MgCdZnSe3 (Cm)

MgCdZnSe3 was modelled from MgCdZnO3 (Cm; itself made from ZnO by substitution) by replacing O by Se.

Our DFT code relaxed the cell in r2SCAN, with our DFT code's soft PAW datasets, plane waves to 500 eV, Gaussian smearing of 0.02 eV. A copy was also relaxed with the hybrid HSE06 (our DFT code).

Computing times, on virtual CPUs of a shared AMD EPYC server
Method | k-points | One run
r2SCAN (our DFT code) | 6×5×6 | 75 s on 1 CPU
r2SCAN+D3(BJ) (our DFT code) | 6×5×6 | 38 s on 1 CPU
mTASK (VASP) | 6×5×6 | not given
HSEsol (VASP) | 4×3×4 | not given
HSE06 (our DFT code) | 4×3×4 | 1.7 min on 1 CPU
One run is the wall time to compute the 6-atom cell from scratch, at fixed geometry with those k-points, plus any analysis of its bands, orbitals and charges, which differs between methods. Semilocal runs correct the energies, forces and stresses of HSE06 (our DFT code) for a coarse k-mesh, and a single run's time leaves them out.

For the thermal conductivity, force constants were fitted to randomly displaced supercells, with k-meshes of their own, for the phonons' Boltzmann equation with three-phonon, four-phonon and isotope scattering. The crystal is perfect, ordered and at its 0 K volume, and conduction and scattering by electrons are left out. With r2SCAN or PBEsol, half of about 90 measured crystals came within a fifth and nine in ten within a factor of 2, not counting the softest and most anharmonic, for which no value is given. A random alloy can conduct several times less than an ordered one, and tens of times less if its masses differ widely. A learned potential lacks long-range dipole forces, and is typically 10 to 25% from DFT. The HSE06 k-mesh is coarse, which can put its gap about 0.05 eV off.

data_MgCdZnSe3
_symmetry_space_group_name_H-M 'Cm'
_symmetry_Int_Tables_number 8
_cell_length_a 13.871
_cell_length_b 4.168
_cell_length_c 5.93
_cell_angle_alpha 90
_cell_angle_beta 115.26
_cell_angle_gamma 90
loop_
_atom_site_label
_atom_site_fract_x
_atom_site_fract_y
_atom_site_fract_z
Se1 0.5086 0 0.2609
Se2 0.8292 0 0.601
Se3 0.1625 0 0.8904
Mg1 0.0029 0 0.0044
Zn1 0.6658 0 0.6649
Cd1 0.3311 0 0.3284

At 0 K, r2SCAN finds no imaginary vibration at the zone centre.

Property | r2SCAN | HSE06
Band gap (eV) | 1.92 | 2.35
Formation energy (eV/atom) | −1.015 | −1.009
Volume per atom (Å³) | 25.84 | 26.07
Mean lattice thermal conductivity at 300 K (W/(m K)) | 6.73 | n/a

In r2SCAN the gap is direct; the valence edge is mainly Se p; the conduction edge is mainly Se s, Cd s, Zn s and Mg s. mTASK in the program VASP disagrees on the band gap, giving 3.30 eV. Local-orbital PBEsol in the program CP2K disagrees on the band gap, giving 1.18 eV.